Relaxed structures: CrAu6In

In CrAu6In, the spins of the Cr atoms were started parallel, alternating in sign from one plane of Cr to the next, or absent. The atoms, the lattice and the sizes of the moments relaxed in each state.

CrAu6In (P4/mmm), spins ferromagnetic, relaxed in PBEsol (VASP):
{"group": "P4/mmm", "cell": {"a": 4.116, "c": 8.119}, "sites": [["Au", "1c", 0.5, 0.5, 0], ["Au", "1d", 0.5, 0.5, 0.5], ["Au", "4i", 0, 0.5, 0.241], ["Cr", "1a", 0, 0, 0], ["In", "1b", 0, 0, 0.5]]}

CrAu6In (P4/mmm), spins alternating (001) planes, relaxed in r2SCAN (VASP):
{"group": "P4/mmm", "cell": {"a": 4.16, "c": 8.214}, "sites": [["Au", "1c", 0.5, 0.5, 0], ["Au", "1d", 0.5, 0.5, 0.5], ["Au", "4i", 0, 0.5, 0.2417], ["Cr", "1a", 0, 0, 0], ["In", "1b", 0, 0, 0.5]]}

CrAu6In (P4/mmm), spins alternating (001) planes, relaxed in PBEsol (VASP):
{"group": "P4/mmm", "cell": {"a": 4.105, "c": 8.149}, "sites": [["Au", "1c", 0.5, 0.5, 0], ["Au", "1d", 0.5, 0.5, 0.5], ["Au", "4i", 0, 0.5, 0.2407], ["Cr", "1a", 0, 0, 0], ["In", "1b", 0, 0, 0.5]]}

CrAu6In (started in P4/mmm), spins alternating (100) planes, relaxed in r2SCAN (VASP):
{"group": "Pmmm", "cell": {"a": 4.157, "b": 4.242, "c": 8.072}, "sites": [["Au", "1f", 0.5, 0.5, 0], ["Au", "1h", 0.5, 0.5, 0.5], ["Au", "2r", 0, 0.5, 0.2424], ["Au", "2s", 0.5, 0, 0.2424], ["Cr", "1a", 0, 0, 0], ["In", "1c", 0, 0, 0.5]]}

CrAu6In (started in P4/mmm), spins alternating (100) planes, relaxed in PBEsol (VASP):
{"group": "Pmmm", "cell": {"a": 4.114, "b": 4.179, "c": 8.0}, "sites": [["Au", "1f", 0.5, 0.5, 0], ["Au", "1h", 0.5, 0.5, 0.5], ["Au", "2r", 0, 0.5, 0.2412], ["Au", "2s", 0.5, 0, 0.2412], ["Cr", "1a", 0, 0, 0], ["In", "1c", 0, 0, 0.5]]}

CrAu6In (P4/mmm), spins alternating (110) planes, relaxed in r2SCAN (VASP):
{"group": "P4/mmm", "cell": {"a": 4.117, "c": 8.41}, "sites": [["Au", "1c", 0.5, 0.5, 0], ["Au", "1d", 0.5, 0.5, 0.5], ["Au", "4i", 0, 0.5, 0.2419], ["Cr", "1a", 0, 0, 0], ["In", "1b", 0, 0, 0.5]]}

CrAu6In (P4/mmm), spins alternating (110) planes, relaxed in PBEsol (VASP):
{"group": "P4/mmm", "cell": {"a": 4.085, "c": 8.251}, "sites": [["Au", "1c", 0.5, 0.5, 0], ["Au", "1d", 0.5, 0.5, 0.5], ["Au", "4i", 0, 0.5, 0.2412], ["Cr", "1a", 0, 0, 0], ["In", "1b", 0, 0, 0.5]]}

CrAu6In (P4/mmm), no spin, relaxed in r2SCAN (VASP):
{"group": "P4/mmm", "cell": {"a": 4.309, "c": 7.521}, "sites": [["Au", "1c", 0.5, 0.5, 0], ["Au", "1d", 0.5, 0.5, 0.5], ["Au", "4i", 0, 0.5, 0.2356], ["Cr", "1a", 0, 0, 0], ["In", "1b", 0, 0, 0.5]]}

CrAu6In (P4/mmm), no spin, relaxed in PBEsol (VASP):
{"group": "P4/mmm", "cell": {"a": 4.154, "c": 7.823}, "sites": [["Au", "1c", 0.5, 0.5, 0], ["Au", "1d", 0.5, 0.5, 0.5], ["Au", "4i", 0, 0.5, 0.2363], ["Cr", "1a", 0, 0, 0], ["In", "1b", 0, 0, 0.5]]}
